Relaxed structures: Ti2Mo2Se5Te3

Biaxial strain was applied to Ti2Mo2Se5Te3 in the (0001) plane. Positive strain is tensile. Indices refer to the conventional cell of the ordered crystal (P3m1). The atoms and the rest of the lattice relaxed, so that the only stress is the imposed one.

Ti2Mo2Se5Te3 (P3m1), relaxed in vdW-DF3-opt1 (Quantum ESPRESSO):
{"group": "P3m1", "cell": {"a": 3.437, "c": 26.597}, "sites": [["Mo", "1a", 0, 0, 0.1264], ["Mo", "1a", 0, 0, 0.6176], ["Se", "1a", 0, 0, 0.3041], ["Se", "1a", 0, 0, 0.9484], ["Se", "1b", "1/3", "2/3", 0.0658], ["Se", "1b", "1/3", "2/3", 0.187], ["Se", "1b", "1/3", "2/3", 0.5578], ["Te", "1a", 0, 0, 0.4346], ["Te", "1a", 0, 0, 0.8183], ["Te", "1b", "1/3", "2/3", 0.6874], ["Ti", "1b", "1/3", "2/3", 0.3613], ["Ti", "1b", "1/3", "2/3", 0.8914]]}

Ti2Mo2Se5Te3 (P3m1), relaxed in vdW-DF-cx (SIESTA):
{"group": "P3m1", "cell": {"a": 3.464, "c": 26.643}, "sites": [["Mo", "1a", 0, 0, 0.1262], ["Mo", "1a", 0, 0, 0.6183], ["Se", "1a", 0, 0, 0.3039], ["Se", "1a", 0, 0, 0.9482], ["Se", "1b", "1/3", "2/3", 0.0645], ["Se", "1b", "1/3", "2/3", 0.1878], ["Se", "1b", "1/3", "2/3", 0.5574], ["Te", "1a", 0, 0, 0.4363], ["Te", "1a", 0, 0, 0.8163], ["Te", "1b", "1/3", "2/3", 0.6888], ["Ti", "1b", "1/3", "2/3", 0.3621], ["Ti", "1b", "1/3", "2/3", 0.8901]]}

Ti2Mo2Se5Te3 (P3m1), +1% biaxial strain in the (0001) plane, relaxed in r2SCAN+rVV10 (our DFT code):
{"group": "P3m1", "cell": {"a": 3.513, "c": 26.629}, "sites": [["Mo", "1a", 0, 0, 0.1265], ["Mo", "1a", 0, 0, 0.6176], ["Se", "1a", 0, 0, 0.3058], ["Se", "1a", 0, 0, 0.9469], ["Se", "1b", "1/3", "2/3", 0.0667], ["Se", "1b", "1/3", "2/3", 0.1863], ["Se", "1b", "1/3", "2/3", 0.5587], ["Te", "1a", 0, 0, 0.4336], ["Te", "1a", 0, 0, 0.8191], ["Te", "1b", "1/3", "2/3", 0.6861], ["Ti", "1b", "1/3", "2/3", 0.3622], ["Ti", "1b", "1/3", "2/3", 0.8905]]}

Ti2Mo2Se5Te3 (P3m1), +1% biaxial strain in the (0001) plane, relaxed in rVV10 (our DFT code):
{"group": "P3m1", "cell": {"a": 3.559, "c": 26.67}, "sites": [["Mo", "1a", 0, 0, 0.1266], ["Mo", "1a", 0, 0, 0.6172], ["Se", "1a", 0, 0, 0.3047], ["Se", "1a", 0, 0, 0.9481], ["Se", "1b", "1/3", "2/3", 0.0657], ["Se", "1b", "1/3", "2/3", 0.1874], ["Se", "1b", "1/3", "2/3", 0.5574], ["Te", "1a", 0, 0, 0.4344], ["Te", "1a", 0, 0, 0.8186], ["Te", "1b", "1/3", "2/3", 0.6869], ["Ti", "1b", "1/3", "2/3", 0.3617], ["Ti", "1b", "1/3", "2/3", 0.8912]]}

Ti2Mo2Se5Te3 (P3m1), +1% biaxial strain in the (0001) plane, relaxed in vdW-DF3-opt1 (Quantum ESPRESSO):
{"group": "P3m1", "cell": {"a": 3.471, "c": 26.413}, "sites": [["Mo", "1a", 0, 0, 0.1266], ["Mo", "1a", 0, 0, 0.6172], ["Se", "1a", 0, 0, 0.3047], ["Se", "1a", 0, 0, 0.948], ["Se", "1b", "1/3", "2/3", 0.0659], ["Se", "1b", "1/3", "2/3", 0.1872], ["Se", "1b", "1/3", "2/3", 0.5575], ["Te", "1a", 0, 0, 0.4348], ["Te", "1a", 0, 0, 0.8182], ["Te", "1b", "1/3", "2/3", 0.6871], ["Ti", "1b", "1/3", "2/3", 0.3617], ["Ti", "1b", "1/3", "2/3", 0.8911]]}

Ti2Mo2Se5Te3 (P3m1), +1% biaxial strain in the (0001) plane, relaxed in vdW-DF-cx (SIESTA):
{"group": "P3m1", "cell": {"a": 3.499, "c": 26.471}, "sites": [["Mo", "1a", 0, 0, 0.1266], ["Mo", "1a", 0, 0, 0.6179], ["Se", "1a", 0, 0, 0.3043], ["Se", "1a", 0, 0, 0.9479], ["Se", "1b", "1/3", "2/3", 0.0649], ["Se", "1b", "1/3", "2/3", 0.1882], ["Se", "1b", "1/3", "2/3", 0.5572], ["Te", "1a", 0, 0, 0.4362], ["Te", "1a", 0, 0, 0.8162], ["Te", "1b", "1/3", "2/3", 0.6884], ["Ti", "1b", "1/3", "2/3", 0.3623], ["Ti", "1b", "1/3", "2/3", 0.89]]}

Ti2Mo2Se5Te3 (P3m1), +2% biaxial strain in the (0001) plane, relaxed in r2SCAN+rVV10 (our DFT code):
{"group": "P3m1", "cell": {"a": 3.548, "c": 26.495}, "sites": [["Mo", "1a", 0, 0, 0.1266], ["Mo", "1a", 0, 0, 0.6174], ["Se", "1a", 0, 0, 0.306], ["Se", "1a", 0, 0, 0.9468], ["Se", "1b", "1/3", "2/3", 0.0668], ["Se", "1b", "1/3", "2/3", 0.1864], ["Se", "1b", "1/3", "2/3", 0.5587], ["Te", "1a", 0, 0, 0.4336], ["Te", "1a", 0, 0, 0.8192], ["Te", "1b", "1/3", "2/3", 0.6858], ["Ti", "1b", "1/3", "2/3", 0.3622], ["Ti", "1b", "1/3", "2/3", 0.8906]]}

Ti2Mo2Se5Te3 (P3m1), +2% biaxial strain in the (0001) plane, relaxed in rVV10 (our DFT code):
{"group": "P3m1", "cell": {"a": 3.594, "c": 26.501}, "sites": [["Mo", "1a", 0, 0, 0.1267], ["Mo", "1a", 0, 0, 0.617], ["Se", "1a", 0, 0, 0.305], ["Se", "1a", 0, 0, 0.9479], ["Se", "1b", "1/3", "2/3", 0.0658], ["Se", "1b", "1/3", "2/3", 0.1875], ["Se", "1b", "1/3", "2/3", 0.5574], ["Te", "1a", 0, 0, 0.4344], ["Te", "1a", 0, 0, 0.8185], ["Te", "1b", "1/3", "2/3", 0.6868], ["Ti", "1b", "1/3", "2/3", 0.3618], ["Ti", "1b", "1/3", "2/3", 0.8912]]}

Ti2Mo2Se5Te3 (P3m1), +2% biaxial strain in the (0001) plane, relaxed in vdW-DF3-opt1 (Quantum ESPRESSO):
{"group": "P3m1", "cell": {"a": 3.506, "c": 26.223}, "sites": [["Mo", "1a", 0, 0, 0.1268], ["Mo", "1a", 0, 0, 0.6169], ["Se", "1a", 0, 0, 0.3052], ["Se", "1a", 0, 0, 0.9475], ["Se", "1b", "1/3", "2/3", 0.0661], ["Se", "1b", "1/3", "2/3", 0.1875], ["Se", "1b", "1/3", "2/3", 0.5574], ["Te", "1a", 0, 0, 0.4349], ["Te", "1a", 0, 0, 0.8179], ["Te", "1b", "1/3", "2/3", 0.6869], ["Ti", "1b", "1/3", "2/3", 0.3621], ["Ti", "1b", "1/3", "2/3", 0.8908]]}

Ti2Mo2Se5Te3 (P3m1), +2% biaxial strain in the (0001) plane, relaxed in vdW-DF-cx (SIESTA):
{"group": "P3m1", "cell": {"a": 3.533, "c": 26.309}, "sites": [["Mo", "1a", 0, 0, 0.1266], ["Mo", "1a", 0, 0, 0.6177], ["Se", "1a", 0, 0, 0.3049], ["Se", "1a", 0, 0, 0.9475], ["Se", "1b", "1/3", "2/3", 0.0649], ["Se", "1b", "1/3", "2/3", 0.1882], ["Se", "1b", "1/3", "2/3", 0.5571], ["Te", "1a", 0, 0, 0.4365], ["Te", "1a", 0, 0, 0.8161], ["Te", "1b", "1/3", "2/3", 0.6881], ["Ti", "1b", "1/3", "2/3", 0.3628], ["Ti", "1b", "1/3", "2/3", 0.8897]]}

Ti2Mo2Se5Te3 (P3m1), +3% biaxial strain in the (0001) plane, relaxed in r2SCAN+rVV10 (our DFT code):
{"group": "P3m1", "cell": {"a": 3.583, "c": 26.357}, "sites": [["Mo", "1a", 0, 0, 0.1266], ["Mo", "1a", 0, 0, 0.6174], ["Se", "1a", 0, 0, 0.3061], ["Se", "1a", 0, 0, 0.9467], ["Se", "1b", "1/3", "2/3", 0.0669], ["Se", "1b", "1/3", "2/3", 0.1864], ["Se", "1b", "1/3", "2/3", 0.5587], ["Te", "1a", 0, 0, 0.4336], ["Te", "1a", 0, 0, 0.8192], ["Te", "1b", "1/3", "2/3", 0.6857], ["Ti", "1b", "1/3", "2/3", 0.3622], ["Ti", "1b", "1/3", "2/3", 0.8906]]}

Ti2Mo2Se5Te3 (P3m1), +3% biaxial strain in the (0001) plane, relaxed in rVV10 (our DFT code):
{"group": "P3m1", "cell": {"a": 3.629, "c": 26.339}, "sites": [["Mo", "1a", 0, 0, 0.1267], ["Mo", "1a", 0, 0, 0.617], ["Se", "1a", 0, 0, 0.3051], ["Se", "1a", 0, 0, 0.9477], ["Se", "1b", "1/3", "2/3", 0.0658], ["Se", "1b", "1/3", "2/3", 0.1876], ["Se", "1b", "1/3", "2/3", 0.5574], ["Te", "1a", 0, 0, 0.4345], ["Te", "1a", 0, 0, 0.8184], ["Te", "1b", "1/3", "2/3", 0.6868], ["Ti", "1b", "1/3", "2/3", 0.3618], ["Ti", "1b", "1/3", "2/3", 0.8912]]}

Ti2Mo2Se5Te3 (P3m1), +3% biaxial strain in the (0001) plane, relaxed in vdW-DF3-opt1 (Quantum ESPRESSO):
{"group": "P3m1", "cell": {"a": 3.54, "c": 26.054}, "sites": [["Mo", "1a", 0, 0, 0.1269], ["Mo", "1a", 0, 0, 0.6167], ["Se", "1a", 0, 0, 0.3057], ["Se", "1a", 0, 0, 0.9472], ["Se", "1b", "1/3", "2/3", 0.0661], ["Se", "1b", "1/3", "2/3", 0.1875], ["Se", "1b", "1/3", "2/3", 0.5573], ["Te", "1a", 0, 0, 0.4351], ["Te", "1a", 0, 0, 0.8178], ["Te", "1b", "1/3", "2/3", 0.6868], ["Ti", "1b", "1/3", "2/3", 0.3624], ["Ti", "1b", "1/3", "2/3", 0.8906]]}

Ti2Mo2Se5Te3 (P3m1), +3% biaxial strain in the (0001) plane, relaxed in vdW-DF-cx (SIESTA):
{"group": "P3m1", "cell": {"a": 3.568, "c": 26.147}, "sites": [["Mo", "1a", 0, 0, 0.1266], ["Mo", "1a", 0, 0, 0.6175], ["Se", "1a", 0, 0, 0.3053], ["Se", "1a", 0, 0, 0.9473], ["Se", "1b", "1/3", "2/3", 0.0649], ["Se", "1b", "1/3", "2/3", 0.1882], ["Se", "1b", "1/3", "2/3", 0.557], ["Te", "1a", 0, 0, 0.4365], ["Te", "1a", 0, 0, 0.8162], ["Te", "1b", "1/3", "2/3", 0.6879], ["Ti", "1b", "1/3", "2/3", 0.363], ["Ti", "1b", "1/3", "2/3", 0.8897]]}

Ti2Mo2Se5Te3 (P3m1), +3% biaxial strain in the (0001) plane, other dimensions held, relaxed in rVV10 (our DFT code):
{"group": "P3m1", "cell": {"a": 3.629, "c": 26.85}, "sites": [["Mo", "1a", 0, 0, 0.1268], ["Mo", "1a", 0, 0, 0.617], ["Se", "1a", 0, 0, 0.3062], ["Se", "1a", 0, 0, 0.9468], ["Se", "1b", "1/3", "2/3", 0.0669], ["Se", "1b", "1/3", "2/3", 0.1865], ["Se", "1b", "1/3", "2/3", 0.5583], ["Te", "1a", 0, 0, 0.4335], ["Te", "1a", 0, 0, 0.8195], ["Te", "1b", "1/3", "2/3", 0.6856], ["Ti", "1b", "1/3", "2/3", 0.3619], ["Ti", "1b", "1/3", "2/3", 0.8911]]}

Ti2Mo2Se5Te3 (P3m1), +3% biaxial strain in the (0001) plane, other dimensions held, relaxed in vdW-DF3-opt1 (Quantum ESPRESSO):
{"group": "P3m1", "cell": {"a": 3.54, "c": 26.598}, "sites": [["Mo", "1a", 0, 0, 0.1268], ["Mo", "1a", 0, 0, 0.6168], ["Se", "1a", 0, 0, 0.3067], ["Se", "1a", 0, 0, 0.9461], ["Se", "1b", "1/3", "2/3", 0.0672], ["Se", "1b", "1/3", "2/3", 0.1864], ["Se", "1b", "1/3", "2/3", 0.5585], ["Te", "1a", 0, 0, 0.4339], ["Te", "1a", 0, 0, 0.8191], ["Te", "1b", "1/3", "2/3", 0.6855], ["Ti", "1b", "1/3", "2/3", 0.3623], ["Ti", "1b", "1/3", "2/3", 0.8907]]}

Ti2Mo2Se5Te3 (P3m1), +3% biaxial strain in the (0001) plane, other dimensions held, relaxed in vdW-DF-cx (SIESTA):
{"group": "P3m1", "cell": {"a": 3.568, "c": 26.635}, "sites": [["Mo", "1a", 0, 0, 0.1262], ["Mo", "1a", 0, 0, 0.6183], ["Se", "1a", 0, 0, 0.3063], ["Se", "1a", 0, 0, 0.9458], ["Se", "1b", "1/3", "2/3", 0.0656], ["Se", "1b", "1/3", "2/3", 0.1868], ["Se", "1b", "1/3", "2/3", 0.5589], ["Te", "1a", 0, 0, 0.4356], ["Te", "1a", 0, 0, 0.8166], ["Te", "1b", "1/3", "2/3", 0.6876], ["Ti", "1b", "1/3", "2/3", 0.363], ["Ti", "1b", "1/3", "2/3", 0.8892]]}
